Relaxed structures: ZnPb

One point defect at a time was put into ZnPb: Zn vacancy; Zn-on-Pb antisite; O interstitial. The perfect cell has 32 atoms. Its lattice was held, and the atoms relaxed.

A neutral Zn vacancy in ZnPb (Pm-3m), 32-atom cell, relaxed in PBE:
{"group": "Fm-3m", "cell": {"a": 14.64}, "sites": [["Pb", "32f", 0.1245, 0.1245, 0.1245], ["Pb", "32f", 0.1246, 0.1246, 0.3754], ["Zn", "4b", 0, 0, 0.5], ["Zn", "8c", 0.25, 0.25, 0.25], ["Zn", "24d", 0, 0.25, 0.25], ["Zn", "24e", 0, 0, 0.2461]]}

A neutral Zn-on-Pb antisite in ZnPb (Pm-3m), 32-atom cell, relaxed in PBE:
32
Lattice="10.3524 0 0 -5.1762 2.9885 -8.4527 -5.1762 8.9654 0" pbc="T T T"
Pb -7.713 7.613 -8.37
Pb -5.328 11.885 -8.382
Zn -8.535 10.886 -7.689
Zn 0.136 5.929 -7.566
Zn -5.055 5.63 -7.448
Zn -2.401 10.468 -7.379
Pb 2.597 4.478 -6.373
Pb -5.147 8.93 -6.3
Pb -2.4 4.555 -6.193
Pb 0.013 8.812 -6.212
Zn 5.225 2.981 -5.842
Zn 0.142 2.872 -5.253
Zn -2.677 7.546 -5.314
Zn 2.702 7.435 -5.23
Pb -7.728 10.457 -4.374
Pb 5.215 5.931 -4.189
Pb 0.074 5.955 -4.19
Pb 2.686 1.496 -4.128
Zn 2.573 4.503 -3.168
Zn -2.675 4.332 -3.04
Zn 0.149 9.123 -3.028
Zn -5.055 8.925 -2.856
Pb -2.408 7.378 -2.207
Pb -0.05 2.999 -2.103
Pb 5.08 3.075 -2.147
Pb 2.615 7.509 -2.07
Zn 7.633 1.563 -1.098
Zn 0.138 5.943 -0.944
Zn 5.237 6.466 -0.85
Zn 2.022 1.159 -0.804
Zn 9.838 0.179 -0.143
Pb 2.663 4.406 -0.004

A neutral O interstitial in ZnPb (Pm-3m), 32-atom cell, relaxed in PBE:
{"group": "Fmm2", "cell": {"a": 14.64, "b": 14.64, "c": 14.64}, "sites": [["O", "4a", 0, 0, 0.216], ["Pb", "8d", 0.1184, 0, 0.8619], ["Pb", "8d", 0.1187, 0, 0.6138], ["Pb", "8d", 0.1243, 0, 0.1031], ["Pb", "8d", 0.1593, 0, 0.3856], ["Pb", "16e", 0.116, 0.246, 0.1219], ["Pb", "16e", 0.129, 0.2453, 0.8596], ["Zn", "8c", 0, 0.1103, 0.2925], ["Zn", "8c", 0, 0.1233, 0.7405], ["Zn", "8c", 0, 0.1239, 0.4803], ["Zn", "8c", 0, 0.1319, 0.985], ["Zn", "16e", 0.2436, 0.1451, 0.5034], ["Zn", "16e", 0.2479, 0.1192, 0.2297]]}
